CsRbKTlBr4 (P2/m)

CsRbKTlBr4 was derived from Cs2KTlBr4 (P2/m) by replacing 50% of the Cs by Rb in an ordered pattern.

Our DFT code relaxed the cell in r2SCAN, with our DFT code's soft PAW datasets, plane waves to 500 eV, Gaussian smearing of 0.02 eV. That geometry also served for G0W0@r2SCAN (VASP). A copy was also relaxed with PBEsol (VASP).

Computing times, on virtual CPUs of a shared AMD EPYC server
Method | k-points | One run
r2SCAN (our DFT code) | 3×5×3 | 39 s on 1 CPU
PBEsol (VASP) | 3×5×3 | not given
r2SCAN+SOC (our DFT code) | 3×5×3 | 47 s on 2 CPUs
B3PW91 (VASP) | 2×3×2 | not given
HSE06 (our DFT code) | 2×3×2 | 53 s on 1 CPU
G0W0@r2SCAN (VASP) | 2×4×2 | not given
evGW0@r2SCAN (VASP) | 2×3×2 | not given
One run is the wall time to compute the 8-atom cell from scratch, at fixed geometry with those k-points, plus any analysis of its bands, orbitals and charges, which differs between methods. Semilocal runs correct the energies, forces and stresses of B3PW91 (VASP) and HSE06 (our DFT code) for a coarse k-mesh, and a single run's time leaves them out.

The G0W0@r2SCAN gap is rough, as its basis and k-mesh aren't fully converged. Spin-orbit coupling is left out of the properties listed below, though the crystal holds Tl. The formation energy's elemental references include the Br2 molecule.

The crystal is monoclinic (P2/m). Its primitive cell in POSCAR format:
CsRbKTlBr4
1.0
8.454 0 0.0271
0 4.8467 0
-2.797 0 7.9318
K Br Rb Cs Tl
1 4 1 1 1
Direct
0 0.5 0.5
0.2337 0 0.7277
0.7663 0 0.2723
0.2457 0.5 0.2648
0.7543 0.5 0.7352
0 0 0
0.5 0.5 0
0.5 0 0.5

Property | r2SCAN | G0W0@r2SCAN | PBEsol
Band gap (eV) | 4.14 | 6.04 | 3.59
Formation energy (eV/atom) | −1.827 | n/a | −1.618
Volume per atom (Å³) | 40.67 | n/a | 39.05
Mean static permittivity | 8.1 | n/a | 8.7

In r2SCAN the gap is indirect; the valence edge is mainly Br p and Tl s; the conduction edge is mainly Tl p. The self-consistent evGW0@r2SCAN in the program VASP gives a band gap of 6.22 eV. LDA in our DFT code disagrees on the volume per atom, giving 36.20 Å³.

At 0 K, r2SCAN finds no imaginary vibration at the zone centre, though LDA in our DFT code finds a vibration that is very soft or unstable.